Computed properties of AlFe3Co2Ni2 (I4mm)

AlFe3Co2Ni2 was modelled from Fe2CoNi (P4/mmm; itself made from CoFe by substitution) by replacing 25% of the Fe by Al in an ordered pattern.

How was it computed?
Structure relaxed by PBEsol in the program VASP.

Computing times, on virtual CPUs of a shared server
Method | k-points | One run
PBEsol (VASP) | 9×9×9 | 3.2 min on 2 CPUs
One run is the wall time to compute the 8-atom cell from scratch, at fixed geometry with those k-points, plus any analysis of its bands, orbitals and charges, which differs between methods.

The density of states is a broadened average over interpolated bands, and can be 20% or more from the value at the Fermi level itself. Bulk AlFe3Co2Ni2 was computed with parallel spins. At its relaxed geometry under PBEsol, one antiparallel start ends within 15 meV per magnetic atom, so the true order is left open.

Where are the atoms?
The crystal is tetragonal (I4mm). Its primitive cell in JSON:
{"lattice_angstrom": [[-2.8518, 2.8518, 0.0], [-2.8518, -2.8518, 0.0], [2.8518, 0.0, 5.4643]], "species": ["Al", "Fe", "Fe", "Fe", "Co", "Co", "Ni", "Ni"], "fractional": [[0.3766, 0.3766, 0.7533], [0.8741, 0.8741, 0.7482], [0.1265, 0.1265, 0.253], [0.6266, 0.6266, 0.2532], [0.2478, 0.7478, 0.4956], [0.7478, 0.2478, 0.4956], [0.0003, 0.5003, 0.0005], [0.5003, 0.0003, 0.0005]]}

What is known of its stability?
Its PBEsol energy of mixing from Fe2CoNi and Al2CoNi in the P4/mmm structure is −5 meV/atom.

What does the calculation predict?
Formation energy (eV/atom): PBEsol gives −0.136
Spin moment per atom (μB): PBEsol gives 1.49
Volume per atom (Å³): PBEsol gives 11.11
Density of states within 0.4 eV of E_F (states/eV per atom): PBEsol gives 0.98

It has no band gap in PBEsol, and the states at the Fermi level are mainly Fe d and Ni d. The machine-learned potential SevenNet-l3i5 has no result, as it relaxes the crystal to another structure.